PtRh3Al4 (Im-3m)

PtRh3Al4 was derived from RhAl (Pm-3m) by replacing 25% of the Rh by Pt in an ordered pattern.

r2SCAN: meta-GGA DFT (VASP), gave the structure
HSE06: hybrid DFT (VASP), at the r2SCAN geometry
RPA@r2SCAN: random-phase approximation (VASP), at the r2SCAN geometry
MACE-MPA-0: machine-learned potential, relaxed for itself

Computing times, on virtual CPUs of a shared Intel Xeon server
Method | k-points | One run
r2SCAN (VASP) | 9×9×9 | not given
r2SCAN (GPAW) | 9×9×9 | 2.9 min on 4 CPUs
SCAN (VASP) | 9×9×9 | not given
HSE06 (VASP) | 8×8×8 | not given
RPA@r2SCAN (VASP) | n/a | not given
MACE-MPA-0 | n/a | under 1 s on 1 CPU
One run is the wall time to compute the 8-atom cell from scratch, at fixed geometry with those k-points, plus any analysis of its bands, orbitals and charges, which differs between methods. HSE06 (VASP) takes its exact exchange from every second k-point along each axis. The RPA's time for a cell covers about twenty starts of its program, on the primitive cell and several k-meshes, which count as one run.

The RPA's numerical error is about 5 meV per atom in a crystal with a clear gap and 15 in one without, or at times three times that, so it doesn't resolve smaller differences. HSE06 tends to make a metal's bands too wide and its moments too large, so a GGA is often nearer to measurement. The density of states is a broadened average over interpolated bands, and can be 20% or more from the value at the Fermi level itself.

The crystal is cubic (Im-3m). Its primitive cell in extended XYZ format, in Å:
8
Lattice="3.0008 3.0008 3.0008 -3.0008 3.0008 -3.0008 -3.0008 -3.0008 3.0008" pbc="T T T"
Al 1.5 1.5 1.5
Al -1.5 1.5 1.5
Al -1.5 -1.5 1.5
Al -1.5 1.5 -1.5
Pt 0 0 0
Rh -3.001 0 0
Rh 0 0 3.001
Rh 0 3.001 0

At 0 K, r2SCAN finds it unstable against strain.

Method | Formation energy (eV/atom) | Volume per atom (Å³) | Density of states within 0.4 eV of E_F (states/eV per atom)
r2SCAN | −1.113 | 13.51 | 0.45
HSE06 | n/a | n/a | 0.33
RPA@r2SCAN | −1.038 | n/a | n/a
MACE-MPA-0 | −1.058 | 13.77 | n/a

It has no band gap in r2SCAN, and the states at the Fermi level are mainly Rh d. It has none in HSE06 either.